Relaxed structures: YMnAs2

Films of YMnAs2 with (100) faces were cut to different thicknesses. Each has the bulk's composition, and bare surfaces. The in-plane lattice was held at the bulk's, and all atoms relaxed.

The (100) surface of YMnAs2 (P4/nmm), 3.9 Å film, spin-polarized, relaxed in PBE (GPAW):
8
Lattice="3.8602 0 0 0 9.9696 0 0 0 14.93" pbc="T T F"
As 1.93 6.095 6.048
As 0 0.131 6.622
Mn 0 4.882 6.661
Y 1.93 2.445 7.226
Y 0 7.524 7.704
Mn 1.93 5.087 8.269
As 1.93 9.839 8.308
As 0 3.875 8.882

The (100) surface of YMnAs2 (P4/nmm), 5.8 Å film, spin-polarized, relaxed in PBE (GPAW):
12
Lattice="3.8602 0 0 0 9.9696 0 0 0 16.86" pbc="T T F"
As 0 0.108 6.442
Y 1.93 2.262 6.524
As 1.93 6.403 6.519
Mn 0 5.044 6.771
As 1.93 0.088 8.43
As 0 3.287 8.43
Mn 1.93 4.885 8.43
Y 0 7.786 8.43
Mn 0 5.044 10.089
Y 1.93 2.262 10.337
As 1.93 6.403 10.341
As 0 0.108 10.418

The (100) surface of YMnAs2 (P4/nmm), 7.7 Å film, spin-polarized, relaxed in PBE (GPAW):
16
Lattice="3.8602 0 0 0 9.9696 0 0 0 18.7901" pbc="T T F"
As 1.93 6.223 6.399
As 0 0.105 6.502
Y 1.93 2.499 6.64
Mn 0 4.939 6.813
As 1.93 0.095 8.233
Y 0 7.677 8.202
Mn 1.93 4.896 8.546
As 0 3.308 8.599
Mn 0 5.074 10.244
As 1.93 6.662 10.191
Y 1.93 2.292 10.588
As 0 9.874 10.557
Mn 1.93 5.031 11.977
Y 0 7.471 12.15
As 1.93 9.865 12.288
As 0 3.746 12.391
